Relaxed structures: Zr4C3N

One point defect at a time was put into Zr4C3N: N-on-C antisite (site 1 of 2); C vacancy (site 2 of 2). The perfect cell has 32 atoms. Its lattice was held, and the atoms relaxed.

A neutral N-on-C antisite (site 1 of 2) in Zr4C3N (R-3m), 32-atom cell, relaxed in PBE (VASP):
{"group": "R3m", "cell": {"a": 6.632, "c": 32.426}, "sites": [["C", "3a", 0, 0, 0.7516], ["C", "3a", 0, 0, 0.9994], ["C", "9b", 0, 0.5, 0.7517], ["C", "9b", 0.0002, 0.5001, 0.2483], ["C", "9b", 0.001, 0.5005, 0.9997], ["N", "3a", 0, 0, 0.2479], ["N", "3a", 0, 0, 0.501], ["N", "9b", 0.1675, 0.3349, 0.8337], ["Zr", "3a", 0, 0, 0.1242], ["Zr", "3a", 0, 0, 0.3747], ["Zr", "3a", 0, 0, 0.6254], ["Zr", "3a", 0, 0, 0.8756], ["Zr", "9b", 0.0005, 0.5003, 0.6255], ["Zr", "9b", 0.1667, 0.3334, 0.4574], ["Zr", "9b", 0.1667, 0.3335, 0.708], ["Zr", "9b", 0.1676, 0.3351, 0.2091]]}

A neutral C vacancy (site 2 of 2) in Zr4C3N (R-3m), 32-atom cell, relaxed in PBE (VASP):
{"group": "R-3m", "cell": {"a": 6.632, "c": 32.426}, "sites": [["C", "6c", 0, 0, 0.2503], ["C", "9d", 0, 0.5, 0.5], ["C", "18h", 0.002, 0.501, 0.2513], ["N", "3a", 0, 0, 0], ["N", "9e", 0, 0.5, 0], ["Zr", "6c", 0, 0, 0.1257], ["Zr", "6c", 0, 0, 0.3763], ["Zr", "18h", 0.0015, 0.5007, 0.6249], ["Zr", "18h", 0.0094, 0.5047, 0.8762]]}
